Relaxed structures: GaB4P5

One point defect at a time was put into GaB4P5: P-on-B antisite (site 4 of 4); P vacancy (site 1 of 5); Ga-on-P antisite (site 1 of 5). The perfect cell has 30 atoms. Its lattice was held, and the atoms relaxed.

GaB4P5 (Cm), relaxed in PBEsol (VASP):
{"group": "Cm", "cell": {"a": 11.002, "b": 3.301, "c": 8.165, "beta": 118.93}, "sites": [["B", "2a", 0.1072, 0.5, 0.4184], ["B", "2a", 0.192, 0, 0.7938], ["B", "2a", 0.3067, 0.5, 0.2054], ["B", "2a", 0.3947, 0, 0.5806], ["Ga", "2a", 0.4976, 0.5, 0.9977], ["P", "2a", 0.1245, 0.5, 0.1916], ["P", "2a", 0.2044, 0, 0.5585], ["P", "2a", 0.2748, 0.5, 0.9444], ["P", "2a", 0.4053, 0, 0.3447], ["P", "2a", 0.4928, 0.5, 0.7149]]}

A neutral P-on-B antisite (site 4 of 4) in GaB4P5 (Cm), 30-atom cell, relaxed in PBEsol (VASP):
30
Lattice="-5.5008 -4.9511 -0.0196 -5.5008 4.9511 -0.0196 3.9753 0 -7.1323" pbc="T T T"
P -0.803 0 -5.945
P -0.946 -3.283 -5.774
P -0.946 3.283 -5.774
B -4.513 -1.682 -5.709
B 1.103 0 -5.672
B -4.513 1.682 -5.709
P -4.174 0 -4.763
P -3.928 -3.299 -4.696
P -3.928 3.299 -4.696
B -2.012 -3.33 -4.157
P -2.009 0 -4.165
B -2.012 3.33 -4.157
P -7.013 0 -3.161
B -4.949 -3.29 -3.011
P -1.417 -1.84 -3.047
B -5.017 0 -2.999
P -1.417 1.84 -3.047
B -4.949 3.29 -3.011
P -4.419 -1.643 -2.064
P -4.419 1.643 -2.064
P 1.05 0 -2.042
B -8.094 0 -1.497
B -2.556 -1.656 -1.448
B -2.556 1.656 -1.448
P -7.789 -1.637 -0.417
P -2.225 0 -0.409
P -7.789 1.637 -0.417
Ga -5.552 -1.692 -0.085
Ga -5.552 1.692 -0.085
Ga 0.007 0 -0.017

A neutral P vacancy (site 1 of 5) in GaB4P5 (Cm), 30-atom cell, spin-polarized, relaxed in PBEsol (VASP):
29
Lattice="-5.5008 -4.9511 -0.0196 -5.5008 4.9511 -0.0196 3.9753 0 -7.1323" pbc="T T T"
P -0.871 3.301 -5.775
P -0.92 -3.268 -5.737
B -4.43 -1.65 -5.698
P -0.92 -0.032 -5.737
B 1.022 0.013 -5.661
B -4.479 1.637 -5.681
P -3.929 -3.299 -4.69
P -3.929 -0.002 -4.69
P -3.906 3.301 -4.726
B -2.059 -3.503 -4.273
B -2.059 0.203 -4.273
B -1.969 3.301 -4.181
P -6.992 0.006 -3.176
P -1.491 1.644 -3.156
B -4.992 -3.307 -3.018
B -4.992 0.006 -3.018
B -4.754 3.301 -3.027
P -4.458 -1.65 -2.09
P 1.047 -0.014 -2.058
P -4.454 1.664 -2.077
B -8.075 0.008 -1.497
B -2.575 1.642 -1.478
B -2.782 -1.65 -1.237
P -7.774 -1.65 -0.439
P -2.272 0 -0.393
P -7.772 1.65 -0.413
Ga -5.529 -1.65 -0.057
Ga -0.014 -0.002 -0.023
Ga -5.514 1.652 -0.043

A neutral Ga-on-P antisite (site 1 of 5) in GaB4P5 (Cm), 30-atom cell, relaxed in PBEsol (VASP):
30
Lattice="-5.5008 -4.9511 -0.0196 -5.5008 4.9511 -0.0196 3.9753 0 -7.1323" pbc="T T T"
P -0.878 3.301 -5.757
P -0.93 -3.301 -5.745
B -4.443 -1.65 -5.689
P -0.93 0 -5.745
B 1.009 0.003 -5.66
B -4.492 1.648 -5.68
P -3.941 -3.316 -4.692
P -3.941 0.016 -4.692
P -3.902 3.301 -4.701
B -2.057 -3.429 -4.219
B -2.057 0.128 -4.219
B -1.978 3.301 -4.177
Ga -1.455 -1.65 -3.157
P -6.99 -0.001 -3.181
P -1.489 1.651 -3.161
B -4.988 -3.307 -3.011
B -4.988 0.006 -3.011
B -4.865 3.301 -3.03
P 1.082 -0.013 -2.055
P -4.418 1.663 -2.075
P -4.472 -1.65 -2.047
B -8.057 0.018 -1.494
B -2.556 1.632 -1.474
B -2.665 -1.65 -1.388
P -7.782 -1.65 -0.43
P -2.277 -0.017 -0.391
P -7.778 1.667 -0.41
Ga -5.556 -1.65 -0.051
Ga -0.022 -0.021 -0.061
Ga -5.523 1.671 -0.08
